Relaxed structures: SnAsBr

In SnAsBr, every As atom was replaced by P, Sb or Bi. Each began in the structure of SnAsBr, and the atoms and the lattice relaxed within its symmetry.

SnAsBr (P3m1), unstable to distortion according to a learned potential, relaxed in r2SCAN+rVV10 (our DFT code):
{"group": "P3m1", "cell": {"a": 3.986, "c": 6.202}, "sites": [["As", "1a", 0, 0, 0.241], ["Br", "1b", "1/3", "2/3", 0.7179], ["Sn", "1c", "2/3", "1/3", 0.0411]]}

SnAsBr (P3m1), unstable to distortion according to a learned potential, relaxed in rVV10 (our DFT code):
{"group": "P3m1", "cell": {"a": 4.128, "c": 5.957}, "sites": [["As", "1a", 0, 0, 0.2549], ["Br", "1b", "1/3", "2/3", 0.698], ["Sn", "1c", "2/3", "1/3", 0.0471]]}

SnAsBr (P3m1), unstable to distortion according to a learned potential, relaxed in LDA (CP2K):
{"group": "P3m1", "cell": {"a": 3.971, "c": 5.781}, "sites": [["As", "1a", 0, 0, 0.2577], ["Br", "1b", "1/3", "2/3", 0.6953], ["Sn", "1c", "2/3", "1/3", 0.047]]}

SnPBr (P3m1), unstable to distortion according to a learned potential, relaxed in r2SCAN+rVV10 (our DFT code):
{"group": "P3m1", "cell": {"a": 3.875, "c": 6.198}, "sites": [["Br", "1b", "1/3", "2/3", 0.7212], ["P", "1a", 0, 0, 0.2333], ["Sn", "1c", "2/3", "1/3", 0.0455]]}

SnPBr (P3m1), unstable to distortion according to a learned potential, relaxed in rVV10 (our DFT code):
{"group": "P3m1", "cell": {"a": 3.973, "c": 6.036}, "sites": [["Br", "1b", "1/3", "2/3", 0.7062], ["P", "1a", 0, 0, 0.244], ["Sn", "1c", "2/3", "1/3", 0.0498]]}

SnPBr (P3m1), unstable to distortion according to a learned potential, relaxed in LDA (CP2K):
{"group": "P3m1", "cell": {"a": 3.847, "c": 5.844}, "sites": [["Br", "1b", "1/3", "2/3", 0.7033], ["P", "1a", 0, 0, 0.2469], ["Sn", "1c", "2/3", "1/3", 0.0498]]}

SnSbBr (P3m1), unstable to distortion according to a learned potential, relaxed in r2SCAN+rVV10 (our DFT code):
{"group": "P3m1", "cell": {"a": 4.288, "c": 6.07}, "sites": [["Br", "1b", "1/3", "2/3", 0.7054], ["Sb", "1a", 0, 0, 0.2574], ["Sn", "1c", "2/3", "1/3", 0.0372]]}

SnSbBr (P3m1), unstable to distortion according to a learned potential, relaxed in rVV10 (our DFT code) (doubtful: it relaxed to a cell whose proportions differ from the given one's by over 8%):
{"group": "P3m1", "cell": {"a": 4.467, "c": 5.779}, "sites": [["Br", "1b", "1/3", "2/3", 0.6831], ["Sb", "1a", 0, 0, 0.2716], ["Sn", "1c", "2/3", "1/3", 0.0453]]}

SnSbBr (P3m1), unstable to distortion according to a learned potential, relaxed in LDA (CP2K):
{"group": "P3m1", "cell": {"a": 4.276, "c": 5.699}, "sites": [["Br", "1b", "1/3", "2/3", 0.6859], ["Sb", "1a", 0, 0, 0.2717], ["Sn", "1c", "2/3", "1/3", 0.0424]]}

SnBiBr (P3m1), unstable to distortion according to a learned potential, relaxed in r2SCAN+rVV10 (our DFT code):
{"group": "P3m1", "cell": {"a": 3.707, "c": 7.542}, "sites": [["Bi", "1a", 0, 0, 0.311], ["Br", "1b", "1/3", "2/3", 0.7034], ["Sn", "1c", "2/3", "1/3", 0.9856]]}

SnBiBr (P3m1), unstable to distortion according to a learned potential, relaxed in rVV10 (our DFT code):
{"group": "P3m1", "cell": {"a": 3.758, "c": 7.653}, "sites": [["Bi", "1a", 0, 0, 0.3198], ["Br", "1b", "1/3", "2/3", 0.6961], ["Sn", "1c", "2/3", "1/3", 0.9841]]}

SnBiBr (P3m1), unstable to distortion according to a learned potential, relaxed in LDA (CP2K):
{"group": "P3m1", "cell": {"a": 3.678, "c": 7.325}, "sites": [["Bi", "1a", 0, 0, 0.3156], ["Br", "1b", "1/3", "2/3", 0.6976], ["Sn", "1c", "2/3", "1/3", 0.9869]]}

SnPBr (P3m1), held on the lattice of SnAsBr, relaxed in r2SCAN+rVV10 (our DFT code):
{"group": "P3m1", "cell": {"a": 3.986, "c": 6.202}, "sites": [["Br", "1b", "1/3", "2/3", 0.7252], ["P", "1a", 0, 0, 0.2274], ["Sn", "1c", "2/3", "1/3", 0.0474]]}

SnPBr (P3m1), held on the lattice of SnAsBr, relaxed in rVV10 (our DFT code):
{"group": "P3m1", "cell": {"a": 4.127, "c": 5.956}, "sites": [["Br", "1b", "1/3", "2/3", 0.7064], ["P", "1a", 0, 0, 0.2402], ["Sn", "1c", "2/3", "1/3", 0.0534]]}

SnPBr (P3m1), held on the lattice of SnAsBr, relaxed in LDA (CP2K):
{"group": "P3m1", "cell": {"a": 3.97, "c": 5.783}, "sites": [["Br", "1b", "1/3", "2/3", 0.7039], ["P", "1a", 0, 0, 0.2436], ["Sn", "1c", "2/3", "1/3", 0.0524]]}
